Crystal record: Sr5V2BiO10 (Cm)

The starting structure is that of Sr5Ni2BiO10 (I4/mmm), with Ni replaced by V.

Method
VASP relaxed the atoms and the lattice in PBE+U, with PBE PAW potentials (O, V_pv, Sr_sv, Bi), a 520 eV cutoff, Gaussian smearing of 0.05 eV, U = 3.25 eV on V d and 4×4×4 k-points along the computed cell's own vectors. r2SCAN was run once at that geometry, with no U, from the same starting spins. The spins are collinear and spin–orbit coupling is left out, so no moment has an orbital part. An atom's moment is the part within a sphere round it, so the atoms' moments needn't add up to the cell's. In a test, such moments on V to Ni lay typically 0.2 to 0.4 μB from measured ordered moments. In a test, a search of spin orders like the one below ended with antiparallel spins for three in four known antiferromagnets, and with parallel ones for seven in eight ferromagnets.

Computing times, on virtual CPUs of a shared Intel Xeon server
Method | k-points | Work | Runs | Total CPU time
PBE+U (VASP) | 4×4×4 | 1 cell of 18 atoms, relaxed | 19 | 12 h
r2SCAN (VASP) | 4×4×4 | 1 cell of 18 atoms, fixed geometry | 1 | 2.1 h
A total includes any relaxation, mostly from another method's geometry, and further runs for band edges, spin states, other properties or references, whose cells and meshes can differ.

The PBE+U formation energy is against the pure elements, each relaxed by the same method but with no U on V. It includes the fitted corrections of Wang et al. (2021) that the Materials Project uses: −0.687 eV for each O and −1.700 eV for each V. In a test on known compounds, such values lay typically 0.05 eV per atom from measured enthalpies, and over 0.18 in one case of ten. It doesn't show whether the crystal is stable against other compounds.

Structure
The crystal is monoclinic, Cm (No. 8), with a = 7.822 Å, b = 7.773 Å, c = 9.749 Å, β = 113.6°. These and the sites are of the conventional cell, and the computed one has 18 atoms.

Element | Site | Position | Spin moment in PBE+U (μB) | Spin moment in r2SCAN (μB)
O | 2a | 0.4967, 0, 0.5019 | 0.00 | −0.03
O | 2a | 0.9989, 0, 0.5039 | 0.00 | −0.03
O | 4b | 0.2464, 0.2607, 0.4996 | −0.03 | −0.05
O | 2a | 0.1284, 0, 0.2688 | −0.01 | 0.01
O | 2a | 0.8605, 0, 0.7325 | 0.00 | 0.02
O | 2a | 0.6283, 0, 0.2619 | 0.00 | 0.01
O | 2a | 0.3663, 0, 0.7392 | 0.00 | 0.01
O | 4b | 0.2839, 0.2064, 0.0006 | 0.00 | 0.00
V | 2a | 0.7493, 0, 0.5057 | 1.09 | 1.21
V | 2a | 0.2451, 0, 0.4971 | 1.78 | 1.63
Sr | 2a | 0.0065, 0, 0.0012 | 0.00 | 0.00
Sr | 4b | 0.3982, 0.2499, 0.2986 | 0.00 | 0.00
Sr | 4b | 0.1006, 0.2496, 0.7035 | 0.00 | 0.00
Bi | 2a | 0.4724, 0, 0.0008 | 0.00 | 0.00

Results
Net spin moment of the 18-atom cell: PBE+U gives 3.00 μB, r2SCAN gives 3.00 μB
Formation energy: PBE+U gives −2.828 eV/atom
Volume: PBE+U gives 15.08 Å³ per atom

In PBE+U the state given has parallel spins, and a gap at the computed k-points. Its spins started with sizes of 3 μB on V. The crystal was first relaxed from a start with parallel spins, and one other pattern of signs was then tried at that geometry. The first state was taken further. The other had antiparallel spins that cancel, and lay 198 meV per atom of V above it. An order that wasn't tried may lie lower. While the symmetry was kept, the lowest of these states had partly filled d levels and no gap. So it was relaxed again with no symmetry, which lets the d orbitals fill otherwise. That lowered it by 49 meV per atom, and gave the structure and values here. The orders weren't compared again. Any distortions of under 0.02 Å were then averaged out. The crystal started in the space group I4/mmm and ended in Cm. That change may belong to this one state at 0 K, and need not be seen in a sample.